Relaxed structures: Sr2InAg4Ga3

In Sr2InAg4Ga3, a fraction x of the In atoms was replaced by Cd. Every composition used one cell of 20 atoms with 2 of these sites, and the atoms and the lattice relaxed.

Sr2InAg4Ga3 (P-4m2), relaxed in PBEsol (VASP):
{"group": "P-4m2", "cell": {"a": 4.458, "c": 11.073}, "sites": [["Ag", "1c", 0.5, 0.5, 0.5], ["Ag", "1d", 0, 0, 0.5], ["Ag", "2g", 0, 0.5, 0.1458], ["Ga", "1b", 0.5, 0.5, 0], ["Ga", "2g", 0, 0.5, 0.3778], ["In", "1a", 0, 0, 0], ["Sr", "2g", 0, 0.5, 0.7425]]}

Sr4CdInAg8Ga6 (I-42m), relaxed in PBEsol (VASP):
{"group": "I-42m", "cell": {"a": 6.292, "c": 22.19}, "sites": [["Ag", "4d", 0, 0.5, 0.25], ["Ag", "4e", 0, 0, 0.2507], ["Ag", "8i", 0.2496, 0.2496, 0.4271], ["Cd", "2a", 0, 0, 0], ["Ga", "4c", 0, 0.5, 0], ["Ga", "8i", 0.2491, 0.2491, 0.8115], ["In", "2b", 0, 0, 0.5], ["Sr", "8i", 0.2488, 0.2488, 0.1289]]}

Sr2CdAg4Ga3 (P-4m2), relaxed in r2SCAN (VASP):
{"group": "P-4m2", "cell": {"a": 4.509, "c": 11.114}, "sites": [["Ag", "1c", 0.5, 0.5, 0.5], ["Ag", "1d", 0, 0, 0.5], ["Ag", "2g", 0, 0.5, 0.1442], ["Cd", "1a", 0, 0, 0], ["Ga", "1b", 0.5, 0.5, 0], ["Ga", "2g", 0, 0.5, 0.3774], ["Sr", "2g", 0, 0.5, 0.7418]]}
